Relaxed structures: Zr5WZn2

Biaxial strain was applied to Zr5WZn2 in the (110) plane. Positive strain is tensile. Indices refer to the conventional cell of the ordered crystal (I4/mmm). On the tetragonal axes of the simpler crystal in which Zr and W aren't told apart, (110) is of the type {100}. The atoms and the rest of the lattice relaxed, so that the only stress is the imposed one.

Zr5WZn2 (I4/mmm), relaxed in r2SCAN+SOC:
{"group": "I4/mmm", "cell": {"a": 4.875, "c": 13.139}, "sites": [["W", "2b", 0, 0, 0.5], ["Zn", "4e", 0, 0, 0.2502], ["Zr", "2a", 0, 0, 0], ["Zr", "8g", 0, 0.5, 0.1269]]}

Zr5WZn2 (I4/mmm), -1% biaxial strain in the (110) plane, relaxed in r2SCAN:
{"group": "Fmmm", "cell": {"a": 6.83, "b": 7.026, "c": 12.994}, "sites": [["W", "4b", 0, 0, 0.5], ["Zn", "8i", 0, 0, 0.2506], ["Zr", "4a", 0, 0, 0], ["Zr", "16j", 0.25, 0.25, 0.1269]]}

Zr5WZn2 (I4/mmm), -1% biaxial strain in the (110) plane, relaxed in PBEsol:
{"group": "Fmmm", "cell": {"a": 6.819, "b": 6.989, "c": 12.576}, "sites": [["W", "4b", 0, 0, 0.5], ["Zn", "8i", 0, 0, 0.2514], ["Zr", "4a", 0, 0, 0], ["Zr", "16j", 0.25, 0.25, 0.1267]]}

Zr5WZn2 (I4/mmm), -2% biaxial strain in the (110) plane, relaxed in r2SCAN:
{"group": "Fmmm", "cell": {"a": 6.761, "b": 7.146, "c": 12.862}, "sites": [["W", "4b", 0, 0, 0.5], ["Zn", "8i", 0, 0, 0.251], ["Zr", "4a", 0, 0, 0], ["Zr", "16j", 0.25, 0.25, 0.1271]]}

Zr5WZn2 (I4/mmm), -2% biaxial strain in the (110) plane, relaxed in PBEsol:
{"group": "Fmmm", "cell": {"a": 6.75, "b": 7.09, "c": 12.449}, "sites": [["W", "4b", 0, 0, 0.5], ["Zn", "8i", 0, 0, 0.2517], ["Zr", "4a", 0, 0, 0], ["Zr", "16j", 0.25, 0.25, 0.127]]}

Zr5WZn2 (I4/mmm), -3% biaxial strain in the (110) plane, relaxed in r2SCAN:
{"group": "Fmmm", "cell": {"a": 6.692, "b": 7.269, "c": 12.731}, "sites": [["W", "4b", 0, 0, 0.5], ["Zn", "8i", 0, 0, 0.2516], ["Zr", "4a", 0, 0, 0], ["Zr", "16j", 0.25, 0.25, 0.1275]]}

Zr5WZn2 (I4/mmm), -3% biaxial strain in the (110) plane, relaxed in PBEsol:
{"group": "Fmmm", "cell": {"a": 6.681, "b": 7.195, "c": 12.322}, "sites": [["W", "4b", 0, 0, 0.5], ["Zn", "8i", 0, 0, 0.2521], ["Zr", "4a", 0, 0, 0], ["Zr", "16j", 0.25, 0.25, 0.1274]]}

Zr5WZn2 (I4/mmm), -3% biaxial strain in the (110) plane, relaxed in r2SCAN+SOC:
{"group": "Fmmm", "cell": {"a": 6.687, "b": 7.273, "c": 12.743}, "sites": [["W", "4b", 0, 0, 0.5], ["Zn", "8i", 0, 0, 0.2515], ["Zr", "4a", 0, 0, 0], ["Zr", "16j", 0.25, 0.25, 0.1275]]}

Zr5WZn2 (I4/mmm), -3% biaxial strain in the (110) plane, other dimensions held, relaxed in r2SCAN:
{"group": "Fmmm", "cell": {"a": 6.692, "b": 6.899, "c": 12.731}, "sites": [["W", "4b", 0, 0, 0.5], ["Zn", "8i", 0, 0, 0.2511], ["Zr", "4a", 0, 0, 0], ["Zr", "16j", 0.25, 0.25, 0.1278]]}

Zr5WZn2 (I4/mmm), -3% biaxial strain in the (110) plane, other dimensions held, relaxed in PBEsol:
{"group": "Fmmm", "cell": {"a": 6.681, "b": 6.887, "c": 12.322}, "sites": [["W", "4b", 0, 0, 0.5], ["Zn", "8i", 0, 0, 0.2517], ["Zr", "4a", 0, 0, 0], ["Zr", "16j", 0.25, 0.25, 0.1277]]}
